Relaxed structures: BaBiO3

In BaBiO3, every Bi atom was replaced by P, As or Sb. Each began in the structure of BaBiO3, and the atoms and the lattice relaxed within its symmetry.

BaPO3 (C2/m), unstable to distortion according to a learned potential, relaxed in r2SCAN:
{"group": "C2/m", "cell": {"a": 9.687, "b": 5.987, "c": 5.987, "beta": 128.17}, "sites": [["Ba", "4i", 0.25, 0, 0.7499], ["O", "4i", 0.2114, 0, 0.2113], ["O", "8j", 0.0001, 0.306, 0.3061], ["P", "2a", 0, 0, 0], ["P", "2d", 0, 0.5, 0.5]]}

BaPO3 (started in C2/m), unstable to distortion according to a learned potential, relaxed in PBEsol (doubtful: it relaxed to a cell whose proportions differ from the given one's by over 8%):
{"group": "I4/mmm", "cell": {"a": 5.856, "c": 7.525}, "sites": [["Ba", "4d", 0, 0.5, 0.25], ["O", "4e", 0, 0, 0.2207], ["O", "8h", 0.2006, 0.2006, 0.5], ["P", "2a", 0, 0, 0], ["P", "2b", 0, 0, 0.5]]}

BaPO3 (C2/m), unstable to distortion according to a learned potential, relaxed in HSE06:
{"group": "C2/m", "cell": {"a": 9.668, "b": 5.995, "c": 5.994, "beta": 128.31}, "sites": [["Ba", "4i", 0.25, 0.5, 0.25], ["O", "4i", 0.2097, 0, 0.2097], ["O", "8j", 0, 0.3074, 0.3074], ["P", "2a", 0, 0, 0], ["P", "2d", 0, 0.5, 0.5]]}

BaAsO3 (Fm-3m), unstable to distortion according to a learned potential, relaxed in r2SCAN:
{"group": "Fm-3m", "cell": {"a": 8.058}, "sites": [["As", "4a", 0, 0, 0], ["As", "4b", 0, 0, 0.5], ["Ba", "8c", 0.25, 0.25, 0.25], ["O", "24e", 0, 0, 0.2658]]}

BaSbO3 (C2/m), held on the lattice of BaBiO3, relaxed in r2SCAN:
{"group": "C2/m", "cell": {"a": 10.64, "b": 6.15, "c": 6.207, "beta": 125.33}, "sites": [["Ba", "4i", 0.2487, 0, 0.7475], ["O", "4i", 0.2348, 0.5, 0.7651], ["O", "8j", 0.0162, 0.2645, 0.2833], ["Sb", "2a", 0, 0, 0], ["Sb", "2d", 0, 0.5, 0.5]]}
